Relaxed structures: Ba3Sc2BiO9

One point defect at a time was put into Ba3Sc2BiO9: Sc-on-Ba antisite (site 1 of 2); Ba vacancy (site 2 of 2); C interstitial. The perfect cell has 30 atoms. Its lattice was held, and the atoms relaxed.

Ba3Sc2BiO9 (P-3m1), relaxed in PBEsol:
{"group": "P-3m1", "cell": {"a": 5.89, "c": 7.23}, "sites": [["Ba", "1a", 0, 0, 0], ["Ba", "2d", "1/3", "2/3", 0.3262], ["Bi", "1b", 0, 0, 0.5], ["O", "3e", 0, 0.5, 0], ["O", "6i", 0.1669, 0.3338, 0.6672], ["Sc", "2d", "1/3", "2/3", 0.8393]]}

A neutral Sc-on-Ba antisite (site 1 of 2) in Ba3Sc2BiO9 (P-3m1), 30-atom cell, relaxed in PBEsol:
30
Lattice="5.8895 0 0 -2.9448 5.1005 0 0 0 14.4604" pbc="T T T"
O -1.671 3.16 0.181
Sc 3.019 1.719 1.102
O 1.232 0.459 1.886
Ba -0.031 3.355 2.406
O 2.578 3.185 2.487
O 4.246 0.934 2.57
Bi 2.906 5.025 3.53
O -1.385 4.199 4.612
O 0.2 1.691 4.674
Ba 2.953 1.687 4.916
O 1.549 4.318 4.955
Sc 0.002 3.398 6.056
O 4.355 2.521 7.125
Ba -2.935 5.099 7.225
O -0.139 5.099 7.225
O 1.41 2.575 7.325
Sc 2.947 1.699 8.394
O 4.494 0.779 9.496
Ba 0.008 3.409 9.535
O 1.56 0.898 9.839
O 3.144 3.405 9.777
Bi -0.039 0.072 10.92
O 1.301 4.163 11.88
Ba 2.914 1.742 12.045
O -0.367 1.911 11.964
O -1.713 4.638 12.565
Sc 0.075 3.378 13.349
O 1.274 1.937 14.269
Sc -2.634 5.099 14.456
O 1.112 5.099 14.456

A neutral Sc-on-Ba antisite (site 1 of 2) in Ba3Sc2BiO9 (P-3m1), 30-atom cell, relaxed in r2SCAN:
30
Lattice="5.9226 0 0 -2.9613 5.1291 0 0 0 14.538" pbc="T T T"
O -1.68 3.178 0.171
Sc 3.038 1.739 1.115
O 1.235 0.46 1.918
Ba -0.024 3.371 2.422
O 2.615 3.213 2.498
O 4.286 0.917 2.563
Bi 2.92 5.049 3.55
O -1.419 4.226 4.65
O 0.172 1.684 4.695
Ba 2.967 1.693 4.937
O 1.543 4.331 4.944
Sc 0.003 3.417 6.089
O 4.391 2.539 7.181
O 1.43 2.586 7.347
Ba -2.957 5.127 7.264
O -0.117 5.127 7.264
Sc 2.964 1.708 8.44
O 4.504 0.794 9.584
Ba 0.005 3.433 9.591
O 3.133 3.441 9.833
O 1.543 0.899 9.879
Bi -0.041 0.076 10.978
O -0.346 1.912 12.03
O 1.325 4.208 11.966
Ba 2.937 1.754 12.106
O -1.726 4.666 12.61
Sc 0.077 3.386 13.414
O 1.282 1.947 14.357
Sc -2.637 5.127 14.533
O 1.126 5.127 14.533

A neutral Ba vacancy (site 2 of 2) in Ba3Sc2BiO9 (P-3m1), 30-atom cell, relaxed in PBEsol:
29
Lattice="5.8895 0 0 -2.9448 5.1005 0 0 0 14.4604" pbc="T T T"
Ba 0 0 0.1
Sc 2.945 1.7 1.203
O 1.478 0.853 2.41
O 4.412 0.853 2.41
O 2.945 3.394 2.41
Bi 0 0 3.595
Ba 2.945 1.7 4.755
O 0 1.633 4.918
O -1.531 4.284 4.918
O 1.531 4.284 4.918
Sc 0 3.4 5.996
Ba 0 0 7.226
O -1.464 2.555 7.236
O 1.464 2.555 7.236
O 0 5.091 7.236
Sc 2.945 1.7 8.38
O 1.474 0.851 9.635
O 4.415 0.851 9.635
Ba 0 3.4 9.59
O 2.945 3.398 9.635
Bi 0 0 10.857
O 0 1.716 12.043
O -1.458 4.242 12.043
O 1.458 4.242 12.043
Ba 2.945 1.7 12.088
Sc 0 3.4 13.358
O 2.945 0.066 14.379
O 1.53 2.517 14.379
O 4.36 2.517 14.379

A neutral Ba vacancy (site 2 of 2) in Ba3Sc2BiO9 (P-3m1), 30-atom cell, relaxed in r2SCAN:
29
Lattice="5.9226 0 0 -2.9613 5.1291 0 0 0 14.538" pbc="T T T"
Ba 0 0 0.101
Sc 2.961 1.71 1.221
O 1.478 0.853 2.432
O 4.445 0.853 2.432
O 2.961 3.422 2.432
Bi 0 0 3.615
Ba 2.961 1.71 4.777
O 0 1.639 4.928
O -1.542 4.31 4.928
O 1.542 4.31 4.928
Sc 0 3.419 6.014
Ba 0 0 7.267
O -1.474 2.569 7.27
O 1.474 2.569 7.27
O 0 5.121 7.27
Sc 2.961 1.71 8.428
Ba 0 3.419 9.649
O 1.475 0.852 9.695
O 4.447 0.852 9.695
O 2.961 3.425 9.695
Bi 0 0 10.916
O 0 1.715 12.104
Ba 2.961 1.71 12.141
O -1.476 4.271 12.104
O 1.476 4.271 12.104
Sc 0 3.419 13.424
O 2.961 0.062 14.466
O 1.534 2.533 14.466
O 4.388 2.533 14.466

A neutral C interstitial in Ba3Sc2BiO9 (P-3m1), 30-atom cell, relaxed in PBEsol:
31
Lattice="5.8895 0 0 -2.9448 5.1005 0 0 0 14.4604" pbc="T T T"
O 1.095 2.329 0.157
Sc 2.468 1.267 1.014
C -1.594 2.848 1.122
O -1.623 4.02 1.611
O 4.482 1.809 1.865
O 1.981 1.252 2.89
Ba 0.479 3.444 3.011
Bi 0.216 0.068 3.761
O -1.364 4.073 4.838
O 0.183 1.718 4.998
O 1.555 4.36 5.084
Ba 3.082 1.692 5.259
Sc 0.08 3.398 6.296
Ba -2.902 5.078 7.327
O -1.362 2.42 7.387
O 1.577 2.649 7.396
O -0.15 5.093 7.356
Sc 2.967 1.672 8.464
Ba -0.004 3.349 9.563
O 4.299 0.634 9.739
O 3.136 3.324 9.742
O 1.398 0.975 9.763
Bi 2.931 5.034 10.84
Ba 2.882 1.611 11.926
O -0.276 1.594 12.13
O 1.529 3.968 12.06
O -1.475 4.339 12.13
Sc -0.008 3.352 13.147
Ba 5.606 0 14.2
O 3.995 2.648 14.334
O 0.153 4.993 14.315

A neutral C interstitial in Ba3Sc2BiO9 (P-3m1), 30-atom cell, relaxed in r2SCAN:
31
Lattice="5.9226 0 0 -2.9613 5.1291 0 0 0 14.538" pbc="T T T"
O 1.131 2.363 0.137
Sc 2.481 1.289 1.017
C -1.6 2.822 1.126
O -1.695 3.972 1.636
O 4.534 1.781 1.852
O 1.977 1.249 2.884
Ba 0.475 3.489 3.007
Bi 0.212 0.077 3.8
O -1.357 4.165 4.879
O 0.144 1.739 5.005
O 1.59 4.349 5.111
Ba 3.1 1.713 5.28
Sc 0.086 3.423 6.33
O -1.395 2.483 7.423
O 1.559 2.614 7.434
Ba -2.911 5.112 7.376
O -0.088 5.124 7.404
Sc 2.987 1.687 8.511
Ba -0.002 3.375 9.621
O 4.363 0.693 9.801
O 1.427 0.932 9.823
O 3.092 3.36 9.799
Bi 2.948 5.069 10.902
Ba 2.898 1.631 11.993
O 1.516 4.046 12.121
O -0.227 1.602 12.189
O -1.508 4.328 12.184
Sc -0.01 3.375 13.215
Ba 2.677 5.12 14.286
O 4.06 2.632 14.41
O 0.111 5.001 14.424
